Computed properties of TiNb3C2N2 (P-6m2)

The starting structure is that of NbN (P6_3/mmc), with 1/4 of the Nb replaced by Ti and 1/2 of the N replaced by C in one ordered arrangement.

Method
The DFT code relaxed the cell in PBE, with the DFT code's soft PAW datasets, plane waves to 420 eV, Gaussian smearing of 0.1 eV. A copy was also relaxed with the machine-learned potential PET-OMat-S and r2SCAN.

Computing times, on virtual CPUs of a shared Intel Xeon (Granite Rapids) server
Method | k-points | One run
PBE | 14×14×3 | 38 s on 1 CPU
r2SCAN | 14×14×3 | 43 s on 1 CPU
PET-OMat-S | n/a | under 1 s on 1 CPU
One run is the wall time to compute the 8-atom cell from scratch, at fixed geometry with those k-points, plus any analysis of its bands, orbitals and charges, which differs between methods.

The density of states is a broadened average over interpolated bands, and can be 20% or more from the value at the Fermi level itself. The formation energy's elemental references include diamond-cubic C.

Structure
The crystal is hexagonal (P-6m2). Its primitive cell in JSON:
{"lattice_angstrom": [[3.0387, 0.0, 0.0], [-1.5193, 2.6316, 0.0], [0.0, 0.0, 10.7304]], "species": ["C", "C", "N", "N", "Ti", "Nb", "Nb", "Nb"], "fractional": [[0.0, 0.0, 0.8706], [0.0, 0.0, 0.1294], [0.0, 0.0, 0.6181], [0.0, 0.0, 0.3819], [0.6667, 0.3333, 0.5], [0.6667, 0.3333, 0.0], [0.3333, 0.6667, 0.7482], [0.3333, 0.6667, 0.2518]]}

Properties
Formation energy (eV/atom): PBE gives −0.941, PET-OMat-S gives −0.908, r2SCAN gives −1.078
Volume per atom (Å³): PBE gives 10.73, PET-OMat-S gives 10.84, r2SCAN gives 10.66
Bulk modulus (GPa): PBE gives 290, PET-OMat-S gives 271, r2SCAN gives 305
Density of states at E_F (states/eV per atom): PBE gives 0.43, r2SCAN gives 0.40

It has no band gap in PBE, and the states at the Fermi level are mainly Nb d and Ti d.

Stability
At 0 K, PBE finds no imaginary vibration at the zone centre.